Co11ZnO16 (P-4m2)

The starting structure is that of Mn11ZnO16 (C222), with Mn replaced by Co.

VASP relaxed the atoms and the lattice in PBE+U, with PBE PAW potentials (O, Co, Zn), a 520 eV cutoff, Gaussian smearing of 0.05 eV, U = 3.32 eV on Co d and 4×4×3 k-points along the computed cell's own vectors. r2SCAN was run once at that geometry, with no U, from the same starting spins. The spins are collinear and spin–orbit coupling is left out, so no moment has an orbital part. An atom's moment is the part within a sphere round it, so the atoms' moments needn't add up to the cell's. In a test, such moments on V to Ni lay typically 0.2 to 0.4 μB from measured ordered moments. In a test, a search of spin orders like the one below ended with antiparallel spins for three in four known antiferromagnets, and with parallel ones for seven in eight ferromagnets.

Computing times, on virtual CPUs of a shared server
Method | k-points | Work | Runs | Total CPU time
PBE+U (VASP) | 4×4×3 | 1 cell of 28 atoms, relaxed | 21 | 37 h
r2SCAN (VASP) | 4×4×3 | 1 cell of 28 atoms, fixed geometry | 1 | 63 min
A total includes any relaxation, mostly from another method's geometry, and further runs for band edges, spin states, other properties or references, whose cells and meshes can differ.

The PBE+U formation energy is against the pure elements, each relaxed by the same method but with no U on Co. It includes the fitted corrections of Wang et al. (2021) that the Materials Project uses: −0.687 eV for each O and −1.638 eV for each Co. In a test on known compounds, such values lay typically 0.05 eV per atom from measured enthalpies, and over 0.18 in one case of ten. It doesn't show whether the crystal is stable against other compounds.

Property | Method and value
Net spin moment of the 28-atom cell | PBE+U gives 3.00 μB, r2SCAN gives 3.00 μB
Formation energy | PBE+U gives −1.427 eV/atom
Volume | PBE+U gives 9.63 Å³ per atom

In PBE+U the state given has antiparallel spins that don't cancel, and a gap at the computed k-points. Its spins started with sizes of 0.6 μB on some of the Co. The crystal was first relaxed from a start with parallel spins, and two other patterns of signs were then tried at that geometry. The lower lay 2 meV per atom of Co below the first state, so it was relaxed in its turn and is the one given. The first had parallel spins, with a net moment of 9.00 μB for this cell. So small a difference leaves the true order open. The relaxation kept the symmetry of the atoms and their starting spins. Any distortions of under 0.02 Å were then averaged out. The crystal started in the space group C222 and ended in P-4m2. That change may belong to this one state at 0 K, and need not be seen in a sample.

The crystal is tetragonal, P-4m2 (No. 115), with a = 5.757 Å, c = 8.140 Å. These and the sites are of the conventional cell, and the computed one has 28 atoms.

Element | Site | Position | Spin moment in PBE+U (μB) | Spin moment in r2SCAN (μB)
O | 4k | 0.2224, 1/2, 0.3614 | −0.03 | −0.04
O | 4k | 1/2, 0.2777, 0.1110 | 0.03 | 0.05
O | 4j | 0, 0.2788, 0.1396 | 0.00 | 0.00
O | 4j | 0.2223, 0, 0.3887 | 0.03 | 0.05
Co | 4j | 0, 0.2500, 0.3753 | 0.01 | 0.01
Co | 4k | 0.2503, 1/2, 0.1252 | 0.02 | 0.02
Co | 2g | 1/2, 0, 0.2496 | 2.65 | 2.57
Co | 1c | 1/2, 1/2, 1/2 | −2.64 | −2.55
Zn | 1a | 0, 0, 0 | 0.00 | 0.00